Relaxed structures: Zr3Au2In

A uniaxial stress strained Zr3Au2In along [001]. Positive strain is tensile. The atoms and the rest of the lattice relaxed, so that the only stress is the imposed one.

Zr3Au2In (P4/mmm), relaxed in PBEsol (Quantum ESPRESSO):
{"group": "P4/mmm", "cell": {"a": 3.102, "c": 12.286}, "sites": [["Au", "2h", 0.5, 0.5, 0.162], ["In", "1d", 0.5, 0.5, 0.5], ["Zr", "1a", 0, 0, 0], ["Zr", "2g", 0, 0, 0.3209]]}

Zr3Au2In (P4/mmm), relaxed in LDA (GPAW):
{"group": "P4/mmm", "cell": {"a": 3.069, "c": 12.225}, "sites": [["Au", "2h", 0.5, 0.5, 0.1626], ["In", "1d", 0.5, 0.5, 0.5], ["Zr", "1a", 0, 0, 0], ["Zr", "2g", 0, 0, 0.3221]]}

Zr3Au2In (P4/mmm), relaxed in MS2 (VASP):
{"group": "P4/mmm", "cell": {"a": 3.128, "c": 12.253}, "sites": [["Au", "2h", 0.5, 0.5, 0.1613], ["In", "1d", 0.5, 0.5, 0.5], ["Zr", "1a", 0, 0, 0], ["Zr", "2g", 0, 0, 0.3198]]}

Zr3Au2In (P4/mmm), relaxed in r2SCAN-L (VASP):
{"group": "P4/mmm", "cell": {"a": 3.145, "c": 12.465}, "sites": [["Au", "2h", 0.5, 0.5, 0.1618], ["In", "1d", 0.5, 0.5, 0.5], ["Zr", "1a", 0, 0, 0], ["Zr", "2g", 0, 0, 0.3219]]}

Zr3Au2In (P4/mmm), -1% uniaxial strain along [001], relaxed in r2SCAN (VASP):
{"group": "P4/mmm", "cell": {"a": 3.155, "c": 12.252}, "sites": [["Au", "2h", 0.5, 0.5, 0.1612], ["In", "1d", 0.5, 0.5, 0.5], ["Zr", "1a", 0, 0, 0], ["Zr", "2g", 0, 0, 0.3204]]}

Zr3Au2In (P4/mmm), -1% uniaxial strain along [001], relaxed in PBEsol (Quantum ESPRESSO):
{"group": "P4/mmm", "cell": {"a": 3.116, "c": 12.164}, "sites": [["Au", "2h", 0.5, 0.5, 0.1618], ["In", "1d", 0.5, 0.5, 0.5], ["Zr", "1a", 0, 0, 0], ["Zr", "2g", 0, 0, 0.3208]]}

Zr3Au2In (P4/mmm), -1% uniaxial strain along [001], relaxed in r2SCAN-L (VASP):
{"group": "P4/mmm", "cell": {"a": 3.16, "c": 12.343}, "sites": [["Au", "2h", 0.5, 0.5, 0.1616], ["In", "1d", 0.5, 0.5, 0.5], ["Zr", "1a", 0, 0, 0], ["Zr", "2g", 0, 0, 0.3217]]}

Zr3Au2In (P4/mmm), -1% uniaxial strain along [001], relaxed in LDA (SIESTA):
{"group": "P4/mmm", "cell": {"a": 3.094, "c": 12.09}, "sites": [["Au", "2h", 0.5, 0.5, 0.1618], ["In", "1d", 0.5, 0.5, 0.5], ["Zr", "1a", 0, 0, 0], ["Zr", "2g", 0, 0, 0.3207]]}

Zr3Au2In (P4/mmm), +1% uniaxial strain along [001], relaxed in r2SCAN (VASP):
{"group": "P4/mmm", "cell": {"a": 3.127, "c": 12.499}, "sites": [["Au", "2h", 0.5, 0.5, 0.1615], ["In", "1d", 0.5, 0.5, 0.5], ["Zr", "1a", 0, 0, 0], ["Zr", "2g", 0, 0, 0.3205]]}

Zr3Au2In (P4/mmm), +1% uniaxial strain along [001], relaxed in PBEsol (Quantum ESPRESSO):
{"group": "P4/mmm", "cell": {"a": 3.086, "c": 12.41}, "sites": [["Au", "2h", 0.5, 0.5, 0.1621], ["In", "1d", 0.5, 0.5, 0.5], ["Zr", "1a", 0, 0, 0], ["Zr", "2g", 0, 0, 0.3212]]}

Zr3Au2In (P4/mmm), +1% uniaxial strain along [001], relaxed in r2SCAN-L (VASP):
{"group": "P4/mmm", "cell": {"a": 3.13, "c": 12.593}, "sites": [["Au", "2h", 0.5, 0.5, 0.162], ["In", "1d", 0.5, 0.5, 0.5], ["Zr", "1a", 0, 0, 0], ["Zr", "2g", 0, 0, 0.3223]]}

Zr3Au2In (P4/mmm), +1% uniaxial strain along [001], relaxed in LDA (SIESTA):
{"group": "P4/mmm", "cell": {"a": 3.065, "c": 12.334}, "sites": [["Au", "2h", 0.5, 0.5, 0.1622], ["In", "1d", 0.5, 0.5, 0.5], ["Zr", "1a", 0, 0, 0], ["Zr", "2g", 0, 0, 0.3212]]}

Zr3Au2In (P4/mmm), +2% uniaxial strain along [001], relaxed in r2SCAN (VASP):
{"group": "P4/mmm", "cell": {"a": 3.112, "c": 12.623}, "sites": [["Au", "2h", 0.5, 0.5, 0.1616], ["In", "1d", 0.5, 0.5, 0.5], ["Zr", "1a", 0, 0, 0], ["Zr", "2g", 0, 0, 0.3209]]}

Zr3Au2In (P4/mmm), +2% uniaxial strain along [001], relaxed in PBEsol (Quantum ESPRESSO):
{"group": "P4/mmm", "cell": {"a": 3.07, "c": 12.533}, "sites": [["Au", "2h", 0.5, 0.5, 0.1623], ["In", "1d", 0.5, 0.5, 0.5], ["Zr", "1a", 0, 0, 0], ["Zr", "2g", 0, 0, 0.3217]]}

Zr3Au2In (P4/mmm), +2% uniaxial strain along [001], relaxed in LDA (GPAW):
{"group": "P4/mmm", "cell": {"a": 3.035, "c": 12.476}, "sites": [["Au", "2h", 0.5, 0.5, 0.1628], ["In", "1d", 0.5, 0.5, 0.5], ["Zr", "1a", 0, 0, 0], ["Zr", "2g", 0, 0, 0.3232]]}

Zr3Au2In (P4/mmm), +2% uniaxial strain along [001], relaxed in MS2 (VASP):
{"group": "P4/mmm", "cell": {"a": 3.099, "c": 12.498}, "sites": [["Au", "2h", 0.5, 0.5, 0.1616], ["In", "1d", 0.5, 0.5, 0.5], ["Zr", "1a", 0, 0, 0], ["Zr", "2g", 0, 0, 0.3202]]}

Zr3Au2In (P4/mmm), +2% uniaxial strain along [001], relaxed in r2SCAN-L (VASP):
{"group": "P4/mmm", "cell": {"a": 3.114, "c": 12.717}, "sites": [["Au", "2h", 0.5, 0.5, 0.1621], ["In", "1d", 0.5, 0.5, 0.5], ["Zr", "1a", 0, 0, 0], ["Zr", "2g", 0, 0, 0.3228]]}

Zr3Au2In (P4/mmm), +2% uniaxial strain along [001], other dimensions held, relaxed in r2SCAN (VASP):
{"group": "P4/mmm", "cell": {"a": 3.142, "c": 12.623}, "sites": [["Au", "2h", 0.5, 0.5, 0.1613], ["In", "1d", 0.5, 0.5, 0.5], ["Zr", "1a", 0, 0, 0], ["Zr", "2g", 0, 0, 0.3198]]}

Zr3Au2In (P4/mmm), +2% uniaxial strain along [001], other dimensions held, relaxed in PBEsol (Quantum ESPRESSO):
{"group": "P4/mmm", "cell": {"a": 3.102, "c": 12.533}, "sites": [["Au", "2h", 0.5, 0.5, 0.1619], ["In", "1d", 0.5, 0.5, 0.5], ["Zr", "1a", 0, 0, 0], ["Zr", "2g", 0, 0, 0.3205]]}

Zr3Au2In (P4/mmm), +2% uniaxial strain along [001], other dimensions held, relaxed in r2SCAN-L (VASP):
{"group": "P4/mmm", "cell": {"a": 3.145, "c": 12.717}, "sites": [["Au", "2h", 0.5, 0.5, 0.1618], ["In", "1d", 0.5, 0.5, 0.5], ["Zr", "1a", 0, 0, 0], ["Zr", "2g", 0, 0, 0.3218]]}

Zr3Au2In (P4/mmm), +2% uniaxial strain along [001], other dimensions held, relaxed in LDA (SIESTA):
{"group": "P4/mmm", "cell": {"a": 3.079, "c": 12.456}, "sites": [["Au", "2h", 0.5, 0.5, 0.162], ["In", "1d", 0.5, 0.5, 0.5], ["Zr", "1a", 0, 0, 0], ["Zr", "2g", 0, 0, 0.3205]]}
